Relaxed structures: Ni3Ge

In Ni3Ge, every Ge atom was replaced by Si or Ga. Each began in the structure of Ni3Ge, and the atoms and the lattice relaxed within its symmetry.

Ni3Ge (I4/mmm), relaxed in SG4 (VASP):
{"group": "I4/mmm", "cell": {"a": 3.597, "c": 6.798}, "sites": [["Ge", "2b", 0, 0, 0.5], ["Ni", "2a", 0, 0, 0], ["Ni", "4d", 0, 0.5, 0.25]]}

Ni3Ge (I4/mmm), relaxed in r2SCAN+rVV10 (our DFT code):
{"group": "I4/mmm", "cell": {"a": 3.594, "c": 6.769}, "sites": [["Ge", "2b", 0, 0, 0.5], ["Ni", "2a", 0, 0, 0], ["Ni", "4d", 0, 0.5, 0.25]]}

Ni3Si (I4/mmm), unstable to distortion according to a learned potential, relaxed in r2SCAN (our DFT code):
{"group": "I4/mmm", "cell": {"a": 3.548, "c": 6.637}, "sites": [["Ni", "2a", 0, 0, 0], ["Ni", "4d", 0, 0.5, 0.25], ["Si", "2b", 0, 0, 0.5]]}

Ni3Si (I4/mmm), unstable to distortion according to a learned potential, relaxed in PBEsol (our DFT code):
{"group": "I4/mmm", "cell": {"a": 3.53, "c": 6.68}, "sites": [["Ni", "2a", 0, 0, 0], ["Ni", "4d", 0, 0.5, 0.25], ["Si", "2b", 0, 0, 0.5]]}

Ni3Si (I4/mmm), unstable to distortion according to a learned potential, relaxed in r2SCAN+rVV10 (our DFT code):
{"group": "I4/mmm", "cell": {"a": 3.537, "c": 6.625}, "sites": [["Ni", "2a", 0, 0, 0], ["Ni", "4d", 0, 0.5, 0.25], ["Si", "2b", 0, 0, 0.5]]}

Ni3Ga (I4/mmm), relaxed in SG4 (VASP):
{"group": "I4/mmm", "cell": {"a": 3.625, "c": 6.715}, "sites": [["Ga", "2b", 0, 0, 0.5], ["Ni", "2a", 0, 0, 0], ["Ni", "4d", 0, 0.5, 0.25]]}

Ni3Si (I4/mmm), held on the lattice of Ni3Ge, spin-polarized, relaxed in r2SCAN (our DFT code):
{"group": "I4/mmm", "cell": {"a": 3.607, "c": 6.788}, "sites": [["Ni", "2a", 0, 0, 0], ["Ni", "4d", 0, 0.5, 0.25], ["Si", "2b", 0, 0, 0.5]]}

Ni3Si (I4/mmm), held on the lattice of Ni3Ge, spin-polarized, relaxed in PBEsol (our DFT code):
{"group": "I4/mmm", "cell": {"a": 3.591, "c": 6.802}, "sites": [["Ni", "2a", 0, 0, 0], ["Ni", "4d", 0, 0.5, 0.25], ["Si", "2b", 0, 0, 0.5]]}

Ni3Si (I4/mmm), held on the lattice of Ni3Ge, spin-polarized, relaxed in r2SCAN+rVV10 (our DFT code):
{"group": "I4/mmm", "cell": {"a": 3.594, "c": 6.769}, "sites": [["Ni", "2a", 0, 0, 0], ["Ni", "4d", 0, 0.5, 0.25], ["Si", "2b", 0, 0, 0.5]]}
